Relaxed structures: Zn2SiO4

In Zn2SiO4, one Si atom in 6 was replaced by Na or Rh. All runs used one cell of 42 atoms, in which the atoms and the lattice relaxed.

Na substituting for Si in Zn2SiO4 (I-42d), 1 in 6, spin-polarized, relaxed in r2SCAN:
{"group": "I-4", "cell": {"a": 7.008, "c": 20.02}, "sites": [["Na", "2c", 0, 0.5, 0.25], ["O", "8g", 0.0119, 0.245, 0.1914], ["O", "8g", 0.0145, 0.3044, 0.5316], ["O", "8g", 0.0146, 0.1934, 0.3774], ["O", "8g", 0.0148, 0.3127, 0.876], ["O", "8g", 0.0164, 0.1958, 0.0442], ["O", "8g", 0.0212, 0.1955, 0.7148], ["Si", "2a", 0, 0, 0], ["Si", "4e", 0, 0, 0.3306], ["Si", "4f", 0, 0.5, 0.5763], ["Zn", "8g", 0.1344, 0.7453, 0.7955], ["Zn", "8g", 0.1535, 0.7526, 0.4549], ["Zn", "8g", 0.1597, 0.7559, 0.1184]]}

Na substituting for Si in Zn2SiO4 (I-42d), 1 in 6, spin-polarized, relaxed in PBEsol:
{"group": "I-4", "cell": {"a": 7.014, "c": 19.944}, "sites": [["Na", "2c", 0, 0.5, 0.25], ["O", "8g", 0.0094, 0.2424, 0.193], ["O", "8g", 0.0154, 0.3119, 0.8758], ["O", "8g", 0.0156, 0.3034, 0.5313], ["O", "8g", 0.0163, 0.1944, 0.3776], ["O", "8g", 0.0167, 0.197, 0.0444], ["O", "8g", 0.0225, 0.1971, 0.7149], ["Si", "2a", 0, 0, 0], ["Si", "4e", 0, 0, 0.3305], ["Si", "4f", 0, 0.5, 0.5761], ["Zn", "8g", 0.1365, 0.748, 0.7956], ["Zn", "8g", 0.1532, 0.7526, 0.4549], ["Zn", "8g", 0.1576, 0.7572, 0.1198]]}

Rh substituting for Si in Zn2SiO4 (I-42d), 1 in 6, spin-polarized, relaxed in r2SCAN:
42
Lattice="-7.1891 0.0216 -0.0002 0.0215 -6.8915 -0.0007 -3.6051 3.4574 9.6737" pbc="T T T"
Si -7.194 0.024 0.105
O -1.827 -3.463 0.694
O -5.351 -3.401 0.695
Zn -2.57 -5.235 0.845
Zn -4.608 -1.629 0.845
O -5.793 -0.059 0.945
O -1.407 0.086 0.945
Rh -7.184 -3.418 1.233
O -3.676 -4.829 2.402
O -3.502 -2.034 2.402
Zn -5.386 -5.765 2.493
O -7.097 -4.848 2.499
O -7.272 -1.992 2.501
Zn -1.793 -1.095 2.495
Si -3.589 -3.431 3.248
Zn -8.314 -5.099 4.001
Zn -6.053 -1.74 4.002
O -4.971 -0.081 3.998
O -2.229 0.112 3.999
O -2.22 -3.516 4.146
O -4.958 -3.346 4.145
Si -3.6 0.015 4.893
O -7.298 -1.333 5.48
O -7.091 1.384 5.48
Zn -5.373 -4.539 5.628
Zn -8.995 -2.302 5.629
O -3.488 -1.332 5.826
O -3.712 1.361 5.827
Si -7.195 0.025 6.384
O -8.574 -3.502 7.139
O -5.793 -3.339 7.139
Zn -4.719 -1.7 7.305
O -5.829 -0.072 7.291
O -8.56 0.122 7.291
Zn -9.67 1.75 7.306
Si -7.184 -3.42 8.004
Zn -8.904 -1.082 8.798
Zn -5.485 1.132 8.797
O -7.266 -2.092 8.935
O -3.508 -2.028 8.885
O -7.123 2.143 8.935
O -3.691 2.053 8.889
